Relaxed structures: YTaO4

In YTaO4, a fraction x of the Ta atoms was replaced by Nb. Every composition used one cell of 12 atoms with 2 of these sites, and the atoms and the lattice relaxed.

Y2TaNbO8 (C2), relaxed in r2SCAN (VASP):
{"group": "C2", "cell": {"a": 7.029, "b": 10.976, "c": 5.076, "beta": 131.09}, "sites": [["Nb", "2b", 0, 0.6056, 0.5], ["O", "4c", 0.1585, 0.7098, 0.4101], ["O", "4c", 0.1586, 0.2895, 0.9116], ["O", "4c", 0.2407, 0.5313, 0.956], ["O", "4c", 0.2484, 0.4679, 0.461], ["Ta", "2a", 0, 0.3971, 0], ["Y", "2a", 0, 0.87, 0], ["Y", "2b", 0, 0.1302, 0.5]]}

Y2TaNbO8 (C2), relaxed in LDA (GPAW):
{"group": "C2", "cell": {"a": 6.898, "b": 10.739, "c": 4.995, "beta": 131.07}, "sites": [["Nb", "2b", 0, 0.6058, 0.5], ["O", "4c", 0.1595, 0.7113, 0.4122], ["O", "4c", 0.1602, 0.2875, 0.9129], ["O", "4c", 0.2395, 0.5304, 0.9579], ["O", "4c", 0.2487, 0.4691, 0.4645], ["Ta", "2a", 0, 0.3975, 0], ["Y", "2a", 0, 0.87, 0], ["Y", "2b", 0, 0.1301, 0.5]]}

YNbO4 (C2/c), relaxed in LDA (GPAW):
{"group": "C2/c", "cell": {"a": 6.931, "b": 10.737, "c": 5.0, "beta": 131.58}, "sites": [["Nb", "4e", 0, 0.393, 0.25], ["O", "8f", 0.1607, 0.2882, 0.1632], ["O", "8f", 0.2457, 0.4687, 0.7055], ["Y", "4e", 0, 0.1287, 0.75]]}
